Relaxed structures: SnGeN2

Hydrostatic pressure was applied to SnGeN2. The atoms and the lattice relaxed at each pressure.

SnGeN2 (I-42d), unstable to distortion according to a learned potential, relaxed in r2SCAN (VASP):
{"group": "I-42d", "cell": {"a": 5.52, "c": 7.59}, "sites": [["Ge", "4a", 0, 0, 0], ["N", "8d", 0.1502, 0.75, 0.125], ["Sn", "4b", 0, 0, 0.5]]}

SnGeN2 (I-42d), unstable to distortion according to a learned potential, relaxed in PBE (CP2K):
{"group": "I-42d", "cell": {"a": 5.638, "c": 7.564}, "sites": [["Ge", "4a", 0, 0, 0], ["N", "8d", 0.1513, 0.75, 0.125], ["Sn", "4b", 0, 0, 0.5]]}

SnGeN2 (I-42d), at 4 GPa, relaxed in r2SCAN (VASP):
{"group": "I-42d", "cell": {"a": 5.519, "c": 7.325}, "sites": [["Ge", "4a", 0, 0, 0], ["N", "8d", 0.1525, 0.75, 0.125], ["Sn", "4b", 0, 0, 0.5]]}

SnGeN2 (I-42d), at 4 GPa, relaxed in PBEsol (VASP):
{"group": "I-42d", "cell": {"a": 5.546, "c": 7.103}, "sites": [["Ge", "4a", 0, 0, 0], ["N", "8d", 0.1559, 0.75, 0.125], ["Sn", "4b", 0, 0, 0.5]]}

SnGeN2 (I-42d), at 4 GPa, relaxed in PBE (CP2K):
{"group": "I-42d", "cell": {"a": 5.626, "c": 7.293}, "sites": [["Ge", "4a", 0, 0, 0], ["N", "8d", 0.1535, 0.75, 0.125], ["Sn", "4b", 0, 0, 0.5]]}

SnGeN2 (I-42d), at 8 GPa, relaxed in r2SCAN (VASP):
{"group": "I-42d", "cell": {"a": 5.514, "c": 7.107}, "sites": [["Ge", "4a", 0, 0, 0], ["N", "8d", 0.1547, 0.75, 0.125], ["Sn", "4b", 0, 0, 0.5]]}

SnGeN2 (I-42d), at 8 GPa, relaxed in PBEsol (VASP):
{"group": "I-42d", "cell": {"a": 5.536, "c": 6.898}, "sites": [["Ge", "4a", 0, 0, 0], ["N", "8d", 0.1583, 0.75, 0.125], ["Sn", "4b", 0, 0, 0.5]]}

SnGeN2 (I-42d), at 8 GPa, relaxed in PBE (CP2K):
{"group": "I-42d", "cell": {"a": 5.611, "c": 7.077}, "sites": [["Ge", "4a", 0, 0, 0], ["N", "8d", 0.1557, 0.75, 0.125], ["Sn", "4b", 0, 0, 0.5]]}

SnGeN2 (I-42d), at 16 GPa, relaxed in r2SCAN (VASP):
{"group": "I-42d", "cell": {"a": 5.499, "c": 6.76}, "sites": [["Ge", "4a", 0, 0, 0], ["N", "8d", 0.1589, 0.75, 0.125], ["Sn", "4b", 0, 0, 0.5]]}

SnGeN2 (I-42d), at 16 GPa, relaxed in PBEsol (VASP):
{"group": "I-42d", "cell": {"a": 5.512, "c": 6.578}, "sites": [["Ge", "4a", 0, 0, 0], ["N", "8d", 0.163, 0.75, 0.125], ["Sn", "4b", 0, 0, 0.5]]}

SnGeN2 (I-42d), at 16 GPa, relaxed in PBE (CP2K):
{"group": "I-42d", "cell": {"a": 5.58, "c": 6.739}, "sites": [["Ge", "4a", 0, 0, 0], ["N", "8d", 0.1598, 0.75, 0.125], ["Sn", "4b", 0, 0, 0.5]]}
